Relaxed structures: TiP2S6

One point defect at a time was put into TiP2S6: S vacancy (site 1 of 2); Ti vacancy; Li interstitial. The perfect cell has 36 atoms. Its lattice was held, and the atoms relaxed.

TiP2S6 (R3), relaxed in r2SCAN+D3(BJ):
{"group": "R3", "cell": {"a": 5.994, "c": 19.037}, "sites": [["P", "3a", 0, 0, 0.2765], ["P", "3a", 0, 0, 0.39], ["S", "9b", 0.0105, 0.3698, 0.7504], ["S", "9b", 0.0118, 0.6398, 0.583], ["Ti", "3a", 0, 0, 0.0002]]}

TiP2S6 (R3), relaxed in rVV10:
{"group": "R3", "cell": {"a": 6.066, "c": 19.085}, "sites": [["P", "3a", 0, 0, 0.2758], ["P", "3a", 0, 0, 0.3907], ["S", "9b", 0.0119, 0.3713, 0.7516], ["S", "9b", 0.0135, 0.6393, 0.5818], ["Ti", "3a", 0, 0, 0.0003]]}

TiP2S6 (R3), relaxed in r2SCAN+D3(BJ)-ATM:
{"group": "R3", "cell": {"a": 6.006, "c": 19.182}, "sites": [["P", "3a", 0, 0, 0.6104], ["P", "3a", 0, 0, 0.7231], ["S", "9b", 0.0379, 0.3438, 0.5834], ["S", "9b", 0.0398, 0.6949, 0.7499], ["Ti", "3a", 0, 0, 0.9998]]}

A neutral S vacancy (site 1 of 2) in TiP2S6 (R3), 36-atom cell, relaxed in r2SCAN+D3(BJ):
35
Lattice="0 -6.9215 -6.3455 -5.9942 3.4607 -6.3455 5.9942 3.4607 -6.3455" pbc="T T T"
S -1.072 -1.909 -14.335
S -1.169 1.806 -14.267
P 2.945 -1.486 -13.976
P -3.014 -1.745 -13.771
P 0.026 3.36 -13.747
P 2.977 -1.688 -11.81
P -3.004 -1.77 -11.608
P -0.014 3.439 -11.584
S 4.1 -3.288 -11.224
S 1.042 -1.851 -11.207
S -1.808 -3.315 -11.099
S -4.953 -1.996 -11.094
S -2.242 0.043 -11.084
S 3.832 0.048 -11.101
S -1.968 3.231 -11.097
S 0.77 5.234 -11.087
S 1.158 1.856 -11.016
S 5.253 1.694 -7.965
S -4.126 3.569 -7.956
S -1.052 -5.421 -7.949
S 2.144 -3.423 -7.923
S -4.021 -0.453 -7.892
S 1.908 -0.22 -7.941
S -0.861 1.754 -7.944
S 1.85 3.661 -7.932
S -1.147 -1.659 -7.788
P -0.033 -0.004 -7.396
Ti 0.033 3.501 -6.438
Ti 2.968 -1.76 -6.342
Ti -2.882 -1.576 -6.049
P 0.072 0.078 -5.235
S 0.888 1.85 -4.771
S 1.137 -1.56 -4.711
S -1.91 -0.04 -4.63
Ti -0.015 -0.023 -0.051

A neutral S vacancy (site 1 of 2) in TiP2S6 (R3), 36-atom cell, relaxed in rVV10:
35
Lattice="0 -7.004 -6.3618 -6.0657 3.502 -6.3618 6.0657 3.502 -6.3618" pbc="T T T"
S -1.084 -1.935 -14.395
S -1.198 1.825 -14.329
P 2.988 -1.491 -14.039
P -3.054 -1.769 -13.817
P 0.029 3.389 -13.797
P 3.015 -1.702 -11.837
P -3.041 -1.796 -11.62
P -0.018 3.473 -11.601
S 4.158 -3.323 -11.236
S 1.053 -1.875 -11.221
S -1.808 -3.348 -11.102
S -5.015 -2.047 -11.092
S -2.288 0.053 -11.087
S 3.879 0.06 -11.106
S -2 3.254 -11.106
S 0.765 5.3 -11.093
S 1.18 1.875 -11.018
S -1.054 -5.492 -7.991
S 2.168 -3.462 -7.964
S 1.93 -0.235 -7.991
S 5.325 1.714 -8.009
S -0.87 1.787 -7.987
S -4.181 3.605 -7.994
S 1.87 3.713 -7.981
S -4.062 -0.486 -7.929
S -1.173 -1.678 -7.822
P -0.038 -0.001 -7.433
Ti 0.038 3.551 -6.464
Ti 2.998 -1.783 -6.363
Ti -2.911 -1.587 -6.043
P 0.077 0.091 -5.239
S 0.904 1.889 -4.769
S 1.159 -1.57 -4.704
S -1.936 -0.028 -4.617
Ti -0.018 -0.03 -0.055

A neutral S vacancy (site 1 of 2) in TiP2S6 (R3), 36-atom cell, relaxed in r2SCAN+D3(BJ)-ATM:
35
Lattice="0 -6.9349 -6.3939 -6.0058 3.4674 -6.3939 6.0058 3.4674 -6.3939" pbc="T T T"
S -1.077 -1.919 -14.436
S -1.176 1.817 -14.363
P 2.952 -1.498 -14.081
P -3.019 -1.748 -13.87
P 0.026 3.365 -13.841
P 2.984 -1.692 -11.912
P -3.009 -1.773 -11.706
P -0.015 3.447 -11.678
S 4.112 -3.287 -11.322
S 1.049 -1.859 -11.308
S -1.807 -3.314 -11.195
S -4.959 -2.003 -11.192
S -2.255 0.043 -11.179
S 3.832 0.047 -11.2
S -1.969 3.232 -11.189
S 0.764 5.244 -11.18
S 1.162 1.869 -11.105
S -1.057 -5.444 -8.005
S 2.156 -3.429 -7.973
S 1.906 -0.228 -7.99
S 5.274 1.696 -8.017
S -0.857 1.755 -7.994
S -4.136 3.583 -8.008
S 1.851 3.665 -7.983
S -4.032 -0.463 -7.938
S -1.154 -1.656 -7.832
P -0.034 -0.004 -7.442
Ti 0.033 3.508 -6.489
Ti 2.973 -1.763 -6.389
Ti -2.889 -1.574 -6.089
P 0.073 0.081 -5.28
S 1.142 -1.554 -4.755
S 0.885 1.856 -4.817
S -1.909 -0.042 -4.67
Ti -0.013 -0.023 -0.052

A neutral Ti vacancy in TiP2S6 (R3), 36-atom cell, spin-polarized, relaxed in r2SCAN+D3(BJ):
{"group": "R3", "cell": {"a": 11.988, "c": 19.037}, "sites": [["P", "3a", 0, 0, 0.6073], ["P", "3a", 0, 0, 0.7211], ["P", "9b", 0.009, 0.5029, 0.7261], ["P", "9b", 0.0131, 0.505, 0.6099], ["S", "9b", 0.0045, 0.1848, 0.4131], ["S", "9b", 0.0048, 0.3235, 0.2497], ["S", "9b", 0.005, 0.6838, 0.4158], ["S", "9b", 0.0096, 0.8486, 0.9066], ["S", "9b", 0.0141, 0.167, 0.1002], ["S", "9b", 0.1465, 0.6681, 0.9185], ["S", "9b", 0.1718, 0.0174, 0.7479], ["S", "9b", 0.172, 0.1542, 0.5808], ["Ti", "9b", 0.0004, 0.5017, 0.9995]]}

A neutral Ti vacancy in TiP2S6 (R3), 36-atom cell, spin-polarized, relaxed in rVV10:
{"group": "R3", "cell": {"a": 12.131, "c": 19.085}, "sites": [["P", "3a", 0, 0, 0.6064], ["P", "3a", 0, 0, 0.722], ["P", "9b", 0.0098, 0.5037, 0.727], ["P", "9b", 0.0133, 0.5073, 0.6084], ["S", "9b", 0.0002, 0.816, 0.252], ["S", "9b", 0.0042, 0.3216, 0.2483], ["S", "9b", 0.0045, 0.1852, 0.4141], ["S", "9b", 0.0062, 0.6846, 0.417], ["S", "9b", 0.009, 0.8491, 0.906], ["S", "9b", 0.015, 0.1649, 0.1005], ["S", "9b", 0.1725, 0.0179, 0.7492], ["S", "9b", 0.1732, 0.1537, 0.5796], ["Ti", "9b", 0.0013, 0.5014, 0.9992]]}

A neutral Ti vacancy in TiP2S6 (R3), 36-atom cell, spin-polarized, relaxed in r2SCAN+D3(BJ)-ATM:
{"group": "R3", "cell": {"a": 12.012, "c": 19.182}, "sites": [["P", "3a", 0, 0, 0.6078], ["P", "3a", 0, 0, 0.7208], ["P", "9b", 0.0088, 0.503, 0.7256], ["P", "9b", 0.0128, 0.5047, 0.6102], ["S", "9b", 0.0045, 0.1856, 0.4127], ["S", "9b", 0.0049, 0.3229, 0.2503], ["S", "9b", 0.0051, 0.6846, 0.4153], ["S", "9b", 0.0106, 0.849, 0.9067], ["S", "9b", 0.015, 0.1674, 0.0997], ["S", "9b", 0.1457, 0.6679, 0.9189], ["S", "9b", 0.1718, 0.018, 0.7475], ["S", "9b", 0.1719, 0.1537, 0.5815], ["Ti", "9b", 0.0002, 0.5015, 0.9995]]}

A neutral Li interstitial in TiP2S6 (R3), 36-atom cell, spin-polarized, relaxed in r2SCAN+D3(BJ):
{"group": "R3", "cell": {"a": 11.988, "c": 19.037}, "sites": [["Li", "3a", 0, 0, 0.3332], ["P", "3a", 0, 0, 0.6099], ["P", "3a", 0, 0, 0.724], ["P", "9b", 0.1649, 0.3339, 0.9433], ["P", "9b", 0.1653, 0.8315, 0.0567], ["S", "9b", 0.0036, 0.8236, 0.2508], ["S", "9b", 0.0044, 0.1809, 0.4158], ["S", "9b", 0.0061, 0.6836, 0.4172], ["S", "9b", 0.0062, 0.3232, 0.2494], ["S", "9b", 0.0139, 0.8511, 0.9162], ["S", "9b", 0.0139, 0.162, 0.0836], ["S", "9b", 0.1702, 0.1569, 0.5827], ["S", "9b", 0.1712, 0.0151, 0.7509], ["Ti", "3a", 0, 0, 0.9998], ["Ti", "9b", 0.1709, 0.8285, 0.3332]]}

A neutral Li interstitial in TiP2S6 (R3), 36-atom cell, spin-polarized, relaxed in rVV10:
{"group": "R3", "cell": {"a": 12.131, "c": 19.085}, "sites": [["Li", "3a", 0, 0, 0.3332], ["P", "3a", 0, 0, 0.6092], ["P", "3a", 0, 0, 0.7248], ["P", "9b", 0.1649, 0.3339, 0.9425], ["P", "9b", 0.1652, 0.8315, 0.0574], ["S", "9b", 0.0041, 0.8239, 0.2497], ["S", "9b", 0.005, 0.1813, 0.4168], ["S", "9b", 0.007, 0.3234, 0.2483], ["S", "9b", 0.007, 0.6845, 0.4183], ["S", "9b", 0.0139, 0.8518, 0.915], ["S", "9b", 0.0141, 0.1612, 0.0849], ["S", "9b", 0.1711, 0.1571, 0.5817], ["S", "9b", 0.1723, 0.0162, 0.752], ["Ti", "3a", 0, 0, 0.9997], ["Ti", "9b", 0.171, 0.8284, 0.3331]]}

A neutral Li interstitial in TiP2S6 (R3), 36-atom cell, spin-polarized, relaxed in r2SCAN+D3(BJ)-ATM:
{"group": "R3", "cell": {"a": 12.012, "c": 19.182}, "sites": [["Li", "3a", 0, 0, 0.8331], ["P", "3a", 0, 0, 0.1103], ["P", "3a", 0, 0, 0.2236], ["P", "9b", 0.1649, 0.3339, 0.4437], ["P", "9b", 0.1652, 0.8314, 0.5563], ["S", "9b", 0.0036, 0.8231, 0.7513], ["S", "9b", 0.0042, 0.1811, 0.9151], ["S", "9b", 0.0062, 0.3227, 0.75], ["S", "9b", 0.0062, 0.6841, 0.9166], ["S", "9b", 0.0145, 0.8518, 0.4168], ["S", "9b", 0.0146, 0.1622, 0.5831], ["S", "9b", 0.1703, 0.1561, 0.0832], ["S", "9b", 0.1712, 0.0157, 0.2504], ["Ti", "3a", 0, 0, 0.4998], ["Ti", "9b", 0.171, 0.8286, 0.8332]]}
